Relaxed structures: Sr2N

Films of Sr2N with (11-20) faces were cut to different thicknesses. Each has the bulk's composition, and bare surfaces. The in-plane lattice was held at the bulk's, and all atoms relaxed.

The (11-20) surface of Sr2N (R-3m), 3.8 Å film, relaxed in r2SCAN+D3(BJ):
6
Lattice="7.2816 0.0017 0 -1.9994 6.2966 0 0 0 14.8952" pbc="T T F"
Sr 0.753 1.955 6.397
Sr 4.529 4.343 6.397
N -1 3.148 7.431
N 0 0 7.464
Sr 5.529 1.195 8.498
Sr -0.247 5.104 8.498

The (11-20) surface of Sr2N (R-3m), 5.7 Å film, relaxed in r2SCAN+D3(BJ):
9
Lattice="7.2816 0.0017 0 -1.9994 6.2966 0 0 0 16.7903" pbc="T T F"
Sr 0.779 1.697 6.475
Sr 4.503 4.602 6.475
N -1 3.148 6.795
N 0 0 8.395
Sr 5.245 1.606 8.395
Sr 0.037 4.693 8.395
N -1 3.148 9.995
Sr 0.779 1.697 10.316
Sr 4.503 4.602 10.316

The (11-20) surface of Sr2N (R-3m), 7.6 Å film, relaxed in r2SCAN+D3(BJ):
12
Lattice="7.2816 0.0017 0 -1.9994 6.2966 0 0 0 18.6855" pbc="T T F"
Sr 0.728 1.731 6.395
Sr 4.555 4.567 6.395
N -1 3.148 7.061
N 0 0 8.054
Sr 5.31 1.547 8.516
Sr -0.028 4.751 8.516
Sr 0.972 1.603 10.17
Sr 4.31 4.695 10.17
N -1 3.148 10.631
N 0 0 11.624
Sr 5.554 1.419 12.29
Sr -0.272 4.88 12.29

The (11-20) surface of Sr2N (R-3m), 9.5 Å film, relaxed in r2SCAN+D3(BJ):
15
Lattice="7.2816 0.0017 0 -1.9994 6.2966 0 0 0 20.5806" pbc="T T F"
Sr 0.781 1.69 6.44
Sr 4.501 4.608 6.44
N -1 3.148 6.842
N 0 0 8.255
Sr 5.268 1.634 8.399
Sr 0.014 4.664 8.399
Sr 0.911 1.509 10.29
N -1 3.148 10.29
Sr 4.371 4.789 10.29
Sr 5.268 1.634 12.181
Sr 0.014 4.664 12.181
N 0 0 12.326
N -1 3.148 13.738
Sr 0.781 1.69 14.141
Sr 4.501 4.608 14.141
